Crystal record: Co2ZnAl3 (P4/mmm)

The starting structure is a calculated one from the Alexandria database (agm002248528).

How was it computed?
Structure relaxed by r2SCAN in our DFT code. Relaxed separately: PBEsol (our DFT code) and the machine-learned potential SevenNet-0.

Computing times, on virtual CPUs of a shared AMD EPYC server
Method | k-points | One run
r2SCAN (our DFT code) | 13×13×4 | 65 s on 1 CPU
r2SCAN (VASP) | 13×13×4 | not given
PBEsol (our DFT code) | 13×13×4 | 38 s on 1 CPU
MVS (VASP) | 13×13×4 | not given
r2SCAN+rVV10 (our DFT code) | 13×13×4 | 38 s on 1 CPU
HSE06 (our DFT code) | 12×12×4 | 39 s on 8 CPUs
SevenNet-0 | n/a | under 1 s on 1 CPU
PBEsol+DMFT (w2dynamics) | 12×12×4 | not given
One run is the wall time to compute the 6-atom cell from scratch, at fixed geometry with those k-points, plus any analysis of its bands, orbitals and charges, which differs between methods. DMFT's k-points and times are for primitive cells, which can have fewer atoms, and one run covers its bands and all the iterations of its loop.

r2SCAN tends to overstate a metal's moments. The density of states is a broadened average over interpolated bands, and can be 20% or more from the value at the Fermi level itself. The spins were started parallel, and another order may lie lower.

Where are the atoms?
The crystal is tetragonal (P4/mmm). Its primitive cell in extended XYZ format, in Å:
6
Lattice="2.9077 0 0 0 2.9077 0 0 0 8.8753" pbc="T T T"
Al 1.454 1.454 4.438
Al 1.454 1.454 1.722
Al 1.454 1.454 7.154
Co 0 0 2.995
Co 0 0 5.88
Zn 0 0 0

What does the calculation predict?
Formation energy (eV/atom): r2SCAN gives −0.353, PBEsol gives −0.382, SevenNet-0 gives −0.451
Spin moment per atom (μB): r2SCAN gives 0.20, PBEsol gives 0.09
Volume per atom (Å³): r2SCAN gives 12.51, PBEsol gives 12.41, SevenNet-0 gives 13.13
Bulk modulus (GPa): PBEsol gives 134, SevenNet-0 gives 126
Density of states at E_F (states/eV per atom): r2SCAN gives 0.23, PBEsol gives 0.48
Shear modulus (GPa): PBEsol gives 54, SevenNet-0 gives 33
Debye temperature from elasticity (K): PBEsol gives 436, SevenNet-0 gives 347
Highest phonon at Γ (cm⁻¹): PBEsol gives 389, SevenNet-0 gives 344

It has no band gap in r2SCAN. It has none in HSE06 either. Dynamical mean-field theory (PBEsol+DMFT in w2dynamics; U = 7.3 eV and J = 0.88 eV on Co d) describes the paramagnet at 600 K. Such results depend on U and J. The paramagnet is a Fermi liquid. It has a mass enhancement of 1.5 and no large unscreened d moment.

What is known of its stability?
At 0 K, PBEsol finds no imaginary vibration at the zone centre.